Relaxed structures: MgY2Sc

The outermost plane of Mg on both faces of a (110) film of MgY2Sc was replaced by Al, Ag or Cd. The film has 12 atoms in its cell. They relaxed, at the in-plane lattice that an earlier step gave it.

A (110) film of MgY2Sc, about 7 Å thick, relaxed in PBEsol (VASP):
12
Lattice="8.7992 0 0 0 4.9659 0 0 0 17.9592" pbc="T T F"
Mg 4.4 0 6.566
Y 2.241 2.483 6.565
Y 6.558 2.483 6.565
Sc 0 0 6.861
Y 2.242 0 8.98
Y 6.557 0 8.98
Sc 0 2.483 8.98
Mg 4.4 2.483 8.98
Sc 0 0 11.098
Mg 4.4 0 11.393
Y 2.241 2.483 11.394
Y 6.558 2.483 11.394

A (110) film of MgY2Sc, about 7 Å thick, relaxed in r2SCAN (VASP):
12
Lattice="8.7992 0 0 0 4.9659 0 0 0 17.9592" pbc="T T F"
Mg 4.4 0 6.493
Y 2.287 2.483 6.475
Y 6.513 2.483 6.475
Sc 0 0 6.865
Y 2.29 0 8.98
Y 6.509 0 8.98
Sc 0 2.483 8.98
Mg 4.4 2.483 8.98
Sc 0 0 11.094
Mg 4.4 0 11.466
Y 2.287 2.483 11.485
Y 6.513 2.483 11.485

A (110) film of MgY2Sc, about 7 Å thick, with Al for the outermost Mg, relaxed in PBEsol (VASP):
12
Lattice="8.7992 0 0 0 4.9659 0 0 0 17.8328" pbc="T T F"
Y 2.477 2.483 6.45
Y 6.322 2.483 6.45
Al 4.4 0 6.685
Sc 0 0 6.781
Y 2.26 0 8.916
Y 6.539 0 8.916
Sc 0 2.483 8.916
Mg 4.4 2.483 8.916
Sc 0 0 11.052
Al 4.4 0 11.147
Y 2.477 2.483 11.382
Y 6.322 2.483 11.382

A (110) film of MgY2Sc, about 7 Å thick, with Al for the outermost Mg, relaxed in r2SCAN (VASP):
12
Lattice="8.7992 0 0 0 4.9659 0 0 0 17.8328" pbc="T T F"
Y 2.508 2.483 6.371
Y 6.291 2.483 6.371
Al 4.4 0 6.583
Sc 0 0 6.757
Y 2.291 0 8.916
Y 6.509 0 8.916
Sc 0 2.483 8.916
Mg 4.4 2.483 8.916
Sc 0 0 11.076
Al 4.4 0 11.25
Y 2.508 2.483 11.462
Y 6.291 2.483 11.462

A (110) film of MgY2Sc, about 7 Å thick, with Ag for the outermost Mg, relaxed in PBEsol (VASP):
12
Lattice="8.7992 0 0 0 4.9659 0 0 0 17.8328" pbc="T T F"
Y 2.444 2.483 6.477
Y 6.356 2.483 6.477
Sc 0 0 6.805
Ag 4.4 0 6.81
Y 2.284 0 8.916
Y 6.515 0 8.916
Sc 0 2.483 8.916
Mg 4.4 2.483 8.916
Sc 0 0 11.028
Ag 4.4 0 11.023
Y 2.444 2.483 11.356
Y 6.356 2.483 11.356

A (110) film of MgY2Sc, about 7 Å thick, with Ag for the outermost Mg, relaxed in r2SCAN (VASP):
12
Lattice="8.7992 0 0 0 4.9659 0 0 0 17.8328" pbc="T T F"
Y 2.47 2.483 6.399
Y 6.329 2.483 6.399
Sc 0 0 6.768
Ag 4.4 0 6.755
Y 2.297 0 8.916
Y 6.502 0 8.916
Sc 0 2.483 8.916
Mg 4.4 2.483 8.916
Sc 0 0 11.064
Ag 4.4 0 11.078
Y 2.47 2.483 11.434
Y 6.329 2.483 11.434

A (110) film of MgY2Sc, about 7 Å thick, with Cd for the outermost Mg, relaxed in PBEsol (VASP):
12
Lattice="8.7992 0 0 0 4.9659 0 0 0 17.8328" pbc="T T F"
Y 2.378 2.483 6.472
Y 6.421 2.483 6.472
Cd 4.4 0 6.691
Sc 0 0 6.771
Y 2.227 0 8.916
Y 6.573 0 8.916
Sc 0 2.483 8.916
Mg 4.4 2.483 8.916
Sc 0 0 11.061
Cd 4.4 0 11.142
Y 2.378 2.483 11.361
Y 6.421 2.483 11.361

A (110) film of MgY2Sc, about 7 Å thick, with Cd for the outermost Mg, relaxed in r2SCAN (VASP):
12
Lattice="8.7992 0 0 0 4.9659 0 0 0 17.8328" pbc="T T F"
Y 2.415 2.483 6.391
Y 6.384 2.483 6.391
Cd 4.4 0 6.61
Sc 0 0 6.752
Y 2.259 0 8.916
Y 6.54 0 8.916
Sc 0 2.483 8.916
Mg 4.4 2.483 8.916
Sc 0 0 11.081
Cd 4.4 0 11.222
Y 2.415 2.483 11.441
Y 6.384 2.483 11.441
